Relaxed structures: Cs3RbCl4

The Rb and Cs atoms of Cs3RbCl4 were arranged in different patterns on the sites that they share. All patterns used one cell of 16 atoms with 8 of these sites, and the atoms and the lattice relaxed.

Cs3RbCl4 (Cmmm), Cmmm order with 33% unlike pairs, relaxed in PBE (VASP):
{"group": "Cmmm", "cell": {"a": 8.319, "b": 16.629, "c": 4.156}, "sites": [["Cl", "8q", 0.2435, 0.3775, 0.5], ["Cs", "2a", 0, 0, 0], ["Cs", "4i", 0, 0.2502, 0], ["Rb", "2b", 0, 0.5, 0]]}

Cs3RbCl4 (I4/mmm), relaxed in PBE (VASP):
{"group": "I4/mmm", "cell": {"a": 5.882, "c": 16.644}, "sites": [["Cl", "8g", 0, 0.5, 0.1227], ["Cs", "2a", 0, 0, 0], ["Cs", "4e", 0, 0, 0.2507], ["Rb", "2b", 0, 0, 0.5]]}

Cs3RbCl4 (Cmmm), Cmmm order with 42% unlike pairs, relaxed in PBE (VASP):
{"group": "Cmmm", "cell": {"a": 8.319, "b": 16.629, "c": 8.319}, "sites": [["Cl", "8m", 0.25, 0.25, 0.2456], ["Cl", "8o", 0.2435, 0, 0.2449], ["Cs", "4i", 0, 0.3745, 0], ["Cs", "4j", 0, 0.1253, 0.5], ["Cs", "4j", 0, 0.3752, 0.5], ["Rb", "4i", 0, 0.1238, 0]]}

Cs3RbCl4 (P4/mmm), relaxed in PBE (VASP):
{"group": "P4/mmm", "cell": {"a": 8.317, "c": 4.157}, "sites": [["Cl", "4j", 0.2451, 0.2451, 0], ["Cs", "1d", 0.5, 0.5, 0.5], ["Cs", "2e", 0, 0.5, 0.5], ["Rb", "1b", 0, 0, 0.5]]}
